Relaxed structures: NaAg2BiBr6

In NaAg2BiBr6, one Na atom in 4 was replaced by Ca, Zn or Pt. All runs used one cell of 40 atoms, in which the atoms and the lattice relaxed.

NaAg2BiBr6 (R3), relaxed in PBEsol:
{"group": "R3", "cell": {"a": 7.193, "c": 19.471}, "sites": [["Ag", "3a", 0, 0, 0.1912], ["Ag", "3a", 0, 0, 0.7012], ["Bi", "3a", 0, 0, 0.5096], ["Br", "9b", 0.0194, 0.3462, 0.7685], ["Br", "9b", 0.0414, 0.6959, 0.2688], ["Na", "3a", 0, 0, 0.9993]]}

NaAg2BiBr6 (R3), relaxed in r2SCAN+D3(BJ)-ATM:
{"group": "R3", "cell": {"a": 7.224, "c": 19.633}, "sites": [["Ag", "3a", 0, 0, 0.298], ["Ag", "3a", 0, 0, 0.8062], ["Bi", "3a", 0, 0, 0.4899], ["Br", "9b", 0.0152, 0.6509, 0.0656], ["Br", "9b", 0.0161, 0.3486, 0.5661], ["Na", "3a", 0, 0, 0.9977]]}

NaAg2BiBr6 (R3), relaxed in HSE06:
{"group": "R3", "cell": {"a": 7.348, "c": 19.806}, "sites": [["Ag", "3a", 0, 0, 0.1955], ["Ag", "3a", 0, 0, 0.7083], ["Bi", "3a", 0, 0, 0.5097], ["Br", "9b", 0.0056, 0.3185, 0.1006], ["Br", "9b", 0.0395, 0.6834, 0.266], ["Na", "3a", 0, 0, 0.9999]]}

Ca substituting for Na in NaAg2BiBr6 (R3), 1 in 4, spin-polarized, relaxed in r2SCAN:
{"group": "R3", "cell": {"a": 14.576, "c": 19.842}, "sites": [["Ag", "3a", 0, 0, 0.2995], ["Ag", "3a", 0, 0, 0.7983], ["Ag", "9b", 0.0044, 0.4965, 0.2997], ["Ag", "9b", 0.1649, 0.8308, 0.1399], ["Bi", "3a", 0, 0, 0.4911], ["Bi", "9b", 0.1669, 0.3356, 0.8255], ["Br", "9b", 0.0009, 0.1738, 0.0614], ["Br", "9b", 0.0027, 0.3485, 0.8987], ["Br", "9b", 0.006, 0.8329, 0.2335], ["Br", "9b", 0.0166, 0.1787, 0.7331], ["Br", "9b", 0.0196, 0.6772, 0.734], ["Br", "9b", 0.1578, 0.0083, 0.4004], ["Br", "9b", 0.1634, 0.1471, 0.8974], ["Br", "9b", 0.1668, 0.6735, 0.2332], ["Ca", "3a", 0, 0, 0.9901], ["Na", "9b", 0.0011, 0.5036, 0.9993]]}

Ca substituting for Na in NaAg2BiBr6 (R3), 1 in 4, spin-polarized, relaxed in PBEsol:
{"group": "R3", "cell": {"a": 14.409, "c": 19.514}, "sites": [["Ag", "3a", 0, 0, 0.3016], ["Ag", "3a", 0, 0, 0.8008], ["Ag", "9b", 0.0031, 0.4964, 0.301], ["Ag", "9b", 0.1651, 0.8315, 0.1423], ["Bi", "3a", 0, 0, 0.492], ["Bi", "9b", 0.1672, 0.336, 0.8259], ["Br", "9b", 0.0009, 0.1768, 0.0604], ["Br", "9b", 0.0086, 0.8373, 0.2324], ["Br", "9b", 0.014, 0.3342, 0.2315], ["Br", "9b", 0.0198, 0.1765, 0.7319], ["Br", "9b", 0.023, 0.6744, 0.7323], ["Br", "9b", 0.1607, 0.0146, 0.3993], ["Br", "9b", 0.1626, 0.6714, 0.2326], ["Br", "9b", 0.1637, 0.1472, 0.8963], ["Ca", "3a", 0, 0, 0.9909], ["Na", "9b", 0.0015, 0.5038, 0.0017]]}

Ca substituting for Na in NaAg2BiBr6 (R3), 1 in 4, spin-polarized, relaxed in r2SCAN+D3(BJ)-ATM:
{"group": "R3", "cell": {"a": 14.494, "c": 19.685}, "sites": [["Ag", "3a", 0, 0, 0.3004], ["Ag", "3a", 0, 0, 0.7969], ["Ag", "9b", 0.0041, 0.4967, 0.3005], ["Ag", "9b", 0.1648, 0.8304, 0.14], ["Bi", "3a", 0, 0, 0.4913], ["Bi", "9b", 0.1666, 0.3354, 0.8257], ["Br", "9b", 0.0023, 0.1741, 0.0614], ["Br", "9b", 0.0027, 0.3483, 0.8994], ["Br", "9b", 0.0059, 0.8329, 0.2339], ["Br", "9b", 0.0148, 0.1781, 0.7327], ["Br", "9b", 0.0187, 0.6767, 0.7333], ["Br", "9b", 0.1585, 0.0074, 0.4003], ["Br", "9b", 0.1641, 0.147, 0.8965], ["Br", "9b", 0.1668, 0.6737, 0.2337], ["Ca", "3a", 0, 0, 0.9896], ["Na", "9b", 0.0015, 0.504, 0.9991]]}

Ca substituting for Na in NaAg2BiBr6 (R3), 1 in 4, spin-polarized, relaxed in HSE06:
{"group": "R3", "cell": {"a": 14.739, "c": 19.864}, "sites": [["Ag", "3a", 0, 0, 0.2936], ["Ag", "3a", 0, 0, 0.7951], ["Ag", "9b", 0.0062, 0.4947, 0.2917], ["Ag", "9b", 0.1667, 0.3338, 0.1369], ["Bi", "3a", 0, 0, 0.4921], ["Bi", "9b", 0.167, 0.8307, 0.826], ["Br", "9b", 0.0059, 0.8306, 0.2346], ["Br", "9b", 0.0069, 0.3531, 0.8985], ["Br", "9b", 0.0199, 0.6772, 0.7372], ["Br", "9b", 0.0214, 0.1825, 0.7341], ["Br", "9b", 0.1541, 0.0067, 0.4023], ["Br", "9b", 0.1613, 0.147, 0.8988], ["Br", "9b", 0.1619, 0.4905, 0.7286], ["Br", "9b", 0.1695, 0.6758, 0.2343], ["Ca", "3a", 0, 0, 0.9919], ["Na", "9b", 0.1638, 0.8303, 0.3351]]}

Zn substituting for Na in NaAg2BiBr6 (R3), 1 in 4, relaxed in r2SCAN:
{"group": "R3", "cell": {"a": 14.411, "c": 19.856}, "sites": [["Ag", "3a", 0, 0, 0.3007], ["Ag", "3a", 0, 0, 0.8036], ["Ag", "9b", 0.0078, 0.4974, 0.8044], ["Ag", "9b", 0.167, 0.8278, 0.6307], ["Bi", "3a", 0, 0, 0.4914], ["Bi", "9b", 0.165, 0.8292, 0.8229], ["Br", "9b", 0.0065, 0.3338, 0.2322], ["Br", "9b", 0.0107, 0.8354, 0.2328], ["Br", "9b", 0.0123, 0.8546, 0.9051], ["Br", "9b", 0.0127, 0.6712, 0.7329], ["Br", "9b", 0.0192, 0.1777, 0.7325], ["Br", "9b", 0.1613, 0.0106, 0.4], ["Br", "9b", 0.1645, 0.6724, 0.2322], ["Br", "9b", 0.1649, 0.0129, 0.0628], ["Na", "9b", 0.1654, 0.3343, 0.3303], ["Zn", "3a", 0, 0, 0.9951]]}

Zn substituting for Na in NaAg2BiBr6 (R3), 1 in 4, relaxed in PBEsol:
{"group": "R3", "cell": {"a": 14.242, "c": 19.577}, "sites": [["Ag", "3a", 0, 0, 0.3021], ["Ag", "3a", 0, 0, 0.8059], ["Ag", "9b", 0.0077, 0.4959, 0.8066], ["Ag", "9b", 0.166, 0.8269, 0.6322], ["Bi", "3a", 0, 0, 0.4917], ["Bi", "9b", 0.165, 0.8286, 0.8231], ["Br", "9b", 0.0073, 0.3372, 0.2316], ["Br", "9b", 0.0097, 0.8536, 0.9046], ["Br", "9b", 0.0129, 0.839, 0.2324], ["Br", "9b", 0.0157, 0.6679, 0.7315], ["Br", "9b", 0.0234, 0.1757, 0.7309], ["Br", "9b", 0.1608, 0.6713, 0.231], ["Br", "9b", 0.1635, 0.0156, 0.3988], ["Br", "9b", 0.1672, 0.0112, 0.0621], ["Na", "9b", 0.1658, 0.335, 0.3325], ["Zn", "3a", 0, 0, 0.9955]]}

Zn substituting for Na in NaAg2BiBr6 (R3), 1 in 4, relaxed in r2SCAN+D3(BJ)-ATM:
{"group": "R3", "cell": {"a": 14.326, "c": 19.727}, "sites": [["Ag", "3a", 0, 0, 0.3015], ["Ag", "3a", 0, 0, 0.8036], ["Ag", "9b", 0.0078, 0.4972, 0.8044], ["Ag", "9b", 0.1666, 0.8277, 0.6311], ["Bi", "3a", 0, 0, 0.491], ["Bi", "9b", 0.1647, 0.8293, 0.8228], ["Br", "9b", 0.006, 0.3335, 0.2328], ["Br", "9b", 0.0103, 0.8354, 0.2332], ["Br", "9b", 0.0114, 0.6702, 0.7324], ["Br", "9b", 0.012, 0.8545, 0.9054], ["Br", "9b", 0.0177, 0.1768, 0.732], ["Br", "9b", 0.1621, 0.0096, 0.3997], ["Br", "9b", 0.1647, 0.6729, 0.2322], ["Br", "9b", 0.1647, 0.012, 0.0628], ["Na", "9b", 0.1654, 0.3343, 0.3299], ["Zn", "3a", 0, 0, 0.9952]]}

Zn substituting for Na in NaAg2BiBr6 (R3), 1 in 4, relaxed in HSE06:
{"group": "R3", "cell": {"a": 14.589, "c": 19.842}, "sites": [["Ag", "3a", 0, 0, 0.2944], ["Ag", "3a", 0, 0, 0.8002], ["Ag", "9b", 0.009, 0.4973, 0.8008], ["Ag", "9b", 0.1702, 0.8292, 0.6207], ["Bi", "3a", 0, 0, 0.4933], ["Bi", "9b", 0.1637, 0.8278, 0.8232], ["Br", "9b", 0.0039, 0.3447, 0.8986], ["Br", "9b", 0.0111, 0.8332, 0.2335], ["Br", "9b", 0.013, 0.6724, 0.7361], ["Br", "9b", 0.0144, 0.8569, 0.9064], ["Br", "9b", 0.0217, 0.1808, 0.7346], ["Br", "9b", 0.158, 0.0102, 0.4025], ["Br", "9b", 0.1672, 0.6732, 0.2351], ["Br", "9b", 0.1686, 0.0184, 0.0635], ["Na", "9b", 0.165, 0.3338, 0.3329], ["Zn", "3a", 0, 0, 0.9959]]}

Pt substituting for Na in NaAg2BiBr6 (R3), 1 in 4, spin-polarized, relaxed in r2SCAN (doubtful):
{"group": "R3", "cell": {"a": 14.401, "c": 19.763}, "sites": [["Ag", "3a", 0, 0, 0.3007], ["Ag", "3a", 0, 0, 0.8035], ["Ag", "9b", 0.0127, 0.4973, 0.8006], ["Ag", "9b", 0.1647, 0.8256, 0.6304], ["Bi", "3a", 0, 0, 0.4919], ["Bi", "9b", 0.1657, 0.8293, 0.8232], ["Br", "9b", 0.0066, 0.3353, 0.2315], ["Br", "9b", 0.0094, 0.6708, 0.7348], ["Br", "9b", 0.0129, 0.8366, 0.2324], ["Br", "9b", 0.0174, 0.8597, 0.909], ["Br", "9b", 0.0184, 0.1773, 0.7331], ["Br", "9b", 0.1623, 0.0116, 0.3999], ["Br", "9b", 0.1637, 0.0199, 0.0634], ["Br", "9b", 0.165, 0.6729, 0.2326], ["Na", "9b", 0.164, 0.3341, 0.3298], ["Pt", "3a", 0, 0, 0.9889]]}

Pt substituting for Na in NaAg2BiBr6 (R3), 1 in 4, spin-polarized, relaxed in PBEsol:
{"group": "R3", "cell": {"a": 14.223, "c": 19.489}, "sites": [["Ag", "3a", 0, 0, 0.3029], ["Ag", "3a", 0, 0, 0.8047], ["Ag", "9b", 0.0151, 0.4947, 0.8021], ["Ag", "9b", 0.1619, 0.8244, 0.6327], ["Bi", "3a", 0, 0, 0.4924], ["Bi", "9b", 0.166, 0.8284, 0.8238], ["Br", "9b", 0.007, 0.3395, 0.2313], ["Br", "9b", 0.0119, 0.6673, 0.7338], ["Br", "9b", 0.0147, 0.8589, 0.9088], ["Br", "9b", 0.0162, 0.8414, 0.2316], ["Br", "9b", 0.0226, 0.1759, 0.7317], ["Br", "9b", 0.1614, 0.6726, 0.2312], ["Br", "9b", 0.163, 0.019, 0.0618], ["Br", "9b", 0.165, 0.017, 0.3988], ["Na", "9b", 0.1639, 0.3345, 0.3319], ["Pt", "3a", 0, 0, 0.9884]]}

Pt substituting for Na in NaAg2BiBr6 (R3), 1 in 4, spin-polarized, relaxed in r2SCAN+D3(BJ)-ATM (doubtful):
{"group": "R3", "cell": {"a": 14.336, "c": 19.603}, "sites": [["Ag", "3a", 0, 0, 0.3008], ["Ag", "3a", 0, 0, 0.8045], ["Ag", "9b", 0.0109, 0.4974, 0.8009], ["Ag", "9b", 0.1644, 0.8276, 0.6317], ["Bi", "3a", 0, 0, 0.4913], ["Bi", "9b", 0.1658, 0.8297, 0.8234], ["Br", "9b", 0.0064, 0.3351, 0.232], ["Br", "9b", 0.009, 0.6709, 0.7342], ["Br", "9b", 0.012, 0.8359, 0.2329], ["Br", "9b", 0.0129, 0.8549, 0.9079], ["Br", "9b", 0.0169, 0.1761, 0.7327], ["Br", "9b", 0.1625, 0.0101, 0.3991], ["Br", "9b", 0.1647, 0.0162, 0.0635], ["Br", "9b", 0.1655, 0.6739, 0.2323], ["Na", "9b", 0.1645, 0.3343, 0.3297], ["Pt", "3a", 0, 0, 0.9893]]}
